Crystal record: Hf4NiPtSi6 (Fmm2)

Hf4NiPtSi6 was derived from Zr2NiSi3 (Fmmm) by replacing Zr by Hf, then replacing 50% of the Ni by Pt in an ordered pattern.

Method
r2SCAN: meta-GGA DFT (VASP), gave the structure
HSE06: hybrid DFT (VASP), at the r2SCAN geometry
PET-OMat-S: machine-learned potential, relaxed for itself
optPBE-vdW: plane-wave DFT (VASP), relaxed for itself

Computing times, on virtual CPUs of a shared Intel Xeon server
Method | k-points | One run
r2SCAN (VASP) | 7×7×7 | not given
r2SCAN (GPAW) | 7×7×7 | 23 min on 8 CPUs
optPBE-vdW (VASP) | 7×7×7 | not given
r2SCAN+rVV10 (VASP) | 7×7×7 | not given
HSE06 (VASP) | 6×6×6 | not given
PET-OMat-S | n/a | under 1 s on 1 CPU
One run is the wall time to compute the 12-atom cell from scratch, at fixed geometry with those k-points, plus any analysis of its bands, orbitals and charges, which differs between methods. HSE06 (VASP) takes its exact exchange from every second k-point along each axis.

The properties listed below are for a state with no moment on Ni. HSE06 tends to make a metal's bands too wide and its moments too large, so a GGA is often nearer to measurement. optPBE-vdW is a nonlocal van der Waals functional whose exchange was fitted to molecular dimers. The density of states is a broadened average over interpolated bands, and can be 20% or more from the value at the Fermi level itself.

Structure
{"space_group": "Fmm2 (No. 42)", "abc_angstrom": [7.31, 7.777, 13.486], "angles": [90, 90, 90], "sites": [["Si", "4a", 0, 0, 0.8341], ["Si", "4a", 0, 0, 0.1752], ["Si", "8c", 0, 0.2449, 0.0822], ["Si", "8c", 0, 0.2394, 0.4128], ["Pt", "4a", 0, 0, 0.6646], ["Ni", "4a", 0, 0, 0.3342], ["Hf", "8b", 0.25, 0.25, 0.2553], ["Hf", "8d", 0.2616, 0, 0.4957]]}

Stability
At 0 K, PET-OMat-S finds no imaginary vibration in a supercell of 24 atoms.

Properties
Method | Formation energy (eV/atom) | Volume per atom (Å³) | Bulk modulus (GPa) | Density of states within 0.4 eV of E_F (states/eV per atom)
r2SCAN | −0.695 | 15.97 | n/a | 0.27
HSE06 | n/a | n/a | n/a | 0.20
PET-OMat-S | −0.656 | 16.19 | 157 | n/a
optPBE-vdW | −0.581 | 16.42 | n/a | 0.31

It has no band gap in r2SCAN. It has none in HSE06 either.